Relaxed structures: Pd6AlSb

In Pd6AlSb, every Sb atom was replaced by Sn, Pb or Bi. Each began in the structure of Pd6AlSb, and the atoms and the lattice relaxed within its symmetry.

Pd6AlSb (Amm2), relaxed in PBEsol:
{"group": "Amm2", "cell": {"a": 7.822, "b": 5.544, "c": 16.646}, "sites": [["Al", "2a", 0, 0, 0.4985], ["Al", "2a", 0, 0, 0.8371], ["Al", "2b", 0.5, 0, 0.4979], ["Pd", "2a", 0, 0, 0.3366], ["Pd", "2a", 0, 0, 0.6664], ["Pd", "2a", 0, 0, 0.9971], ["Pd", "2b", 0.5, 0, 0.0004], ["Pd", "2b", 0.5, 0, 0.3356], ["Pd", "2b", 0.5, 0, 0.664], ["Pd", "8f", 0.2446, 0.2468, 0.7516], ["Pd", "8f", 0.2468, 0.247, 0.4178], ["Pd", "8f", 0.2497, 0.2437, 0.5806], ["Sb", "2a", 0, 0, 0.1631], ["Sb", "2b", 0.5, 0, 0.1665], ["Sb", "2b", 0.5, 0, 0.8365]]}

Pd6AlSn (Amm2), relaxed in PBEsol:
{"group": "Amm2", "cell": {"a": 7.821, "b": 5.537, "c": 16.618}, "sites": [["Al", "2a", 0, 0, 0.4993], ["Al", "2a", 0, 0, 0.8352], ["Al", "2b", 0.5, 0, 0.4994], ["Pd", "2a", 0, 0, 0.3368], ["Pd", "2a", 0, 0, 0.665], ["Pd", "2a", 0, 0, 0.9977], ["Pd", "2b", 0.5, 0, 0.3373], ["Pd", "2b", 0.5, 0, 0.6642], ["Pd", "2b", 0.5, 0, 0.999], ["Pd", "8f", 0.2447, 0.2473, 0.7515], ["Pd", "8f", 0.2456, 0.2475, 0.4179], ["Pd", "8f", 0.2501, 0.2447, 0.5806], ["Sn", "2a", 0, 0, 0.1652], ["Sn", "2b", 0.5, 0, 0.1669], ["Sn", "2b", 0.5, 0, 0.8341]]}

Pd6AlPb (Amm2), relaxed in PBEsol:
{"group": "Amm2", "cell": {"a": 7.832, "b": 5.602, "c": 16.831}, "sites": [["Al", "2a", 0, 0, 0.4995], ["Al", "2a", 0, 0, 0.8367], ["Al", "2b", 0.5, 0, 0.4993], ["Pb", "2a", 0, 0, 0.1633], ["Pb", "2b", 0.5, 0, 0.1689], ["Pb", "2b", 0.5, 0, 0.8331], ["Pd", "2a", 0, 0, 0.3394], ["Pd", "2a", 0, 0, 0.6622], ["Pd", "2a", 0, 0, 0.996], ["Pd", "2b", 0.5, 0, 0.3402], ["Pd", "2b", 0.5, 0, 0.6631], ["Pd", "2b", 0.5, 0, 0.9984], ["Pd", "8f", 0.2381, 0.2448, 0.753], ["Pd", "8f", 0.2435, 0.2458, 0.4186], ["Pd", "8f", 0.2516, 0.241, 0.5783]]}

Pd6AlBi (Amm2), relaxed in PBEsol:
{"group": "Amm2", "cell": {"a": 7.854, "b": 5.619, "c": 16.874}, "sites": [["Al", "2a", 0, 0, 0.4991], ["Al", "2a", 0, 0, 0.8387], ["Al", "2b", 0.5, 0, 0.4972], ["Bi", "2a", 0, 0, 0.1612], ["Bi", "2b", 0.5, 0, 0.1686], ["Bi", "2b", 0.5, 0, 0.8351], ["Pd", "2a", 0, 0, 0.3397], ["Pd", "2a", 0, 0, 0.6629], ["Pd", "2a", 0, 0, 0.9956], ["Pd", "2b", 0.5, 0, 0.3386], ["Pd", "2b", 0.5, 0, 0.6634], ["Pd", "2b", 0.5, 0, 0.9994], ["Pd", "8f", 0.2369, 0.244, 0.7532], ["Pd", "8f", 0.2439, 0.245, 0.4187], ["Pd", "8f", 0.2521, 0.2391, 0.5782]]}
